Relaxed structures: HfZrV2S8

In HfZrV2S8, the spins of the V atoms were started parallel, alternating in sign from one plane of V to the next, or absent. Indices refer to the conventional cell of the ordered crystal (P2/m). The atoms, the lattice and the sizes of the moments relaxed in each state.

HfZrV2S8 (P2/m), spins ferromagnetic, relaxed in PBE+D3(BJ) (VASP):
{"group": "P2/m", "cell": {"a": 5.929, "b": 3.412, "c": 11.14, "beta": 90.19}, "sites": [["Hf", "1e", 0.5, 0.5, 0], ["S", "2m", 0.3158, 0, 0.6344], ["S", "2m", 0.3193, 0, 0.1329], ["S", "2n", 0.147, 0.5, 0.3722], ["S", "2n", 0.1495, 0.5, 0.8728], ["V", "1a", 0, 0, 0], ["V", "1c", 0, 0, 0.5], ["Zr", "1h", 0.5, 0.5, 0.5]]}

HfZrV2S8 (P2/m), spins alternating (001) planes, relaxed in PBE+D3(BJ) (VASP):
{"group": "P2/m", "cell": {"a": 5.926, "b": 3.412, "c": 11.178, "beta": 90.13}, "sites": [["Hf", "1e", 0.5, 0.5, 0], ["S", "2m", 0.3157, 0, 0.6341], ["S", "2m", 0.3193, 0, 0.1326], ["S", "2n", 0.1472, 0.5, 0.3726], ["S", "2n", 0.1497, 0.5, 0.8733], ["V", "1a", 0, 0, 0], ["V", "1c", 0, 0, 0.5], ["Zr", "1h", 0.5, 0.5, 0.5]]}

HfZrV2S8 (P2/m), no spin, relaxed in PBE+D3(BJ) (VASP):
{"group": "P2/m", "cell": {"a": 5.889, "b": 3.377, "c": 11.19, "beta": 90.33}, "sites": [["Hf", "1e", 0.5, 0.5, 0], ["S", "2m", 0.3139, 0, 0.635], ["S", "2m", 0.3172, 0, 0.1334], ["S", "2n", 0.1466, 0.5, 0.3717], ["S", "2n", 0.149, 0.5, 0.8723], ["V", "1a", 0, 0, 0], ["V", "1c", 0, 0, 0.5], ["Zr", "1h", 0.5, 0.5, 0.5]]}
